Relaxed structures: Zr2HfTiO8

Biaxial strain was applied to Zr2HfTiO8 in the (100) plane. Positive strain is tensile. Indices refer to the conventional cell of the ordered crystal (P1). The atoms and the rest of the lattice relaxed, so that the only stress is the imposed one.

Zr2HfTiO8 (P1), relaxed in TPSS (VASP):
12
Lattice="-0.0362 -0.8292 -5.0056 -5.1582 0.0032 -0.0042 -0.0432 5.2644 -0.0117" pbc="T T T"
O -3.066 0.066 -4.752
O -2.158 2.697 -4.642
Zr -1.554 0.917 -3.593
Zr -3.725 3.558 -3.629
O -5.2 2.29 -2.787
O -5.178 -0.304 -2.732
O -2.587 4.769 -2.27
O -2.724 2.108 -2.197
Hf -1.117 3.507 -1.418
Ti -4.142 0.868 -1.321
O -0.383 1.732 -0.388
O -4.75 4.425 -0.403

Zr2HfTiO8 (P1), -0.5% biaxial strain in the (100) plane, relaxed in LDA (VASP):
12
Lattice="-0.0324 -0.826 -4.9491 -5.0625 -0.0003 -0.0004 -0.039 5.1561 0.003" pbc="T T T"
O -3.024 0.075 -4.699
O -2.087 2.657 -4.571
Zr -3.653 3.477 -3.571
Zr -1.526 0.888 -3.549
O -0.026 -0.329 -2.703
O -5.086 2.205 -2.733
O -2.665 2.069 -2.157
O -2.548 4.68 -2.217
Hf -1.094 3.425 -1.396
Ti -4.067 0.845 -1.308
O -0.386 1.673 -0.381
O -4.64 4.313 -0.393

Zr2HfTiO8 (P1), +0.5% biaxial strain in the (100) plane, relaxed in LDA (VASP):
12
Lattice="-0.0316 -0.827 -4.9136 -5.1134 -0.0003 0.0009 -0.0393 5.2079 -0.0044" pbc="T T T"
O -3.036 0.056 -4.671
O -2.133 2.659 -4.556
Zr -1.544 0.901 -3.52
Zr -3.682 3.513 -3.546
O -5.13 -0.312 -2.683
O -5.145 2.248 -2.727
O -2.556 4.714 -2.212
O -2.698 2.082 -2.145
Hf -1.096 3.468 -1.393
Ti -4.116 0.861 -1.292
O -0.37 1.712 -0.373
O -4.711 4.381 -0.382

Zr2HfTiO8 (P1), +1% biaxial strain in the (100) plane, relaxed in LDA (VASP) (doubtful):
12
Lattice="-0.0312 -0.8272 -4.8955 -5.1388 -0.0003 0.0015 -0.0395 5.2338 -0.0085" pbc="T T T"
O -3.045 0.049 -4.656
O -2.154 2.663 -4.547
Zr -1.554 0.907 -3.506
Zr -3.696 3.531 -3.534
O -5.151 -0.303 -2.672
O -5.176 2.271 -2.725
O -2.559 4.731 -2.211
O -2.717 2.087 -2.14
Hf -1.096 3.49 -1.391
Ti -4.141 0.87 -1.284
O -0.365 1.729 -0.37
O -4.743 4.412 -0.378

Zr2HfTiO8 (P1), +1% biaxial strain in the (100) plane, relaxed in TPSS (VASP):
12
Lattice="-0.0367 -0.8311 -4.9726 -5.2092 0.0045 -0.0046 -0.0449 5.3197 -0.019" pbc="T T T"
O -3.081 0.047 -4.727
O -2.206 2.701 -4.631
Zr -1.574 0.931 -3.566
Zr -3.755 3.596 -3.608
O -0.059 2.34 -2.781
O -5.217 -0.279 -2.712
O -2.591 4.8 -2.272
O -2.765 2.115 -2.189
Hf -1.118 3.555 -1.413
Ti -4.192 0.887 -1.304
O -0.37 1.771 -0.381
O -4.818 4.494 -0.394

Zr2HfTiO8 (P1), +1% biaxial strain in the (100) plane, other dimensions held, relaxed in LDA (VASP):
12
Lattice="-0.0323 -0.8344 -4.9312 -5.1389 -0.0003 0.0003 -0.0395 5.2338 -0.0012" pbc="T T T"
O -3.036 0.033 -4.695
O -2.168 2.645 -4.585
Zr -3.697 3.525 -3.557
Zr -1.553 0.903 -3.531
O -5.145 -0.3 -2.682
O -0.047 2.276 -2.738
O -2.718 2.078 -2.16
O -2.555 4.719 -2.233
Hf -1.096 3.489 -1.393
Ti -4.141 0.867 -1.284
O -0.354 1.739 -0.365
O -4.754 4.42 -0.368
